Computed properties of Sc3HfZr2Ru3Ir3 (Imm2)

This crystal was built from ScZrRuIr (F-43m) by replacing 33.3% of the Zr by Hf in an ordered pattern.

How was it computed?
Structure relaxed by r2SCAN in our DFT code. Relaxed separately: the hybrid HSE06 (our DFT code) and PBEsol (our DFT code).

Computing times, on virtual CPUs of a shared AMD EPYC server
Method | k-points | One run
r2SCAN (our DFT code) | 7×7×7 | 3.4 min on 1 CPU
PBEsol (our DFT code) | 7×7×7 | 1.8 min on 1 CPU
MS-B86bl (VASP) | 7×7×7 | not given
r2SCAN+SOC (our DFT code) | 7×7×7 | 2.9 min on 4 CPUs
HSE06 (our DFT code) | 7×7×7 | 82 s on 16 CPUs
One run is the wall time to compute the 12-atom cell from scratch, at fixed geometry with those k-points, plus any analysis of its bands, orbitals and charges, which differs between methods.

HSE06 tends to make a metal's bands too wide and its moments too large, so a GGA is often nearer to measurement. The density of states is a broadened average over interpolated bands, and can be 20% or more from the value at the Fermi level itself.

Where are the atoms?
The crystal is orthorhombic (Imm2). Its primitive cell in POSCAR format:
Sc3HfZr2Ru3Ir3
1.0
3.2362 0 -3.2362
0 6.4604 0
3.2327 -3.2302 6.4688
Sc Hf Zr Ru Ir
3 1 2 3 3
Direct
0.9994 0.9996 0.9989
0.3333 0.3331 0.6667
0.6672 0.6674 0.3345
0.3333 0.8332 0.6667
0.6666 0.1667 0.3332
0.0001 0.5002 0.0001
0.4996 0.249 0.9992
0.8333 0.5842 0.6667
0.1671 0.9165 0.3342
0.1673 0.4183 0.3347
0.4993 0.7503 0.9987
0.8333 0.0816 0.6667

What does the calculation predict?
Property | Method and value
Formation energy (eV/atom) | r2SCAN gives −0.958, HSE06 gives −1.092, PBEsol gives −0.843
Volume per atom (Å³) | r2SCAN gives 16.90, HSE06 gives 16.80, PBEsol gives 16.51
Bulk modulus (GPa) | r2SCAN gives 190, PBEsol gives 194
Density of states within 0.4 eV of E_F (states/eV per atom) | r2SCAN gives 0.30, HSE06 gives 0.18, PBEsol gives 0.34
Shear modulus (GPa) | r2SCAN gives 91, PBEsol gives 88
Debye temperature from elasticity (K) | r2SCAN gives 369, PBEsol gives 361

It has no band gap in r2SCAN. It has none in HSE06 either.

What is known of its stability?
At 0 K, PBEsol finds no imaginary vibration at the zone centre.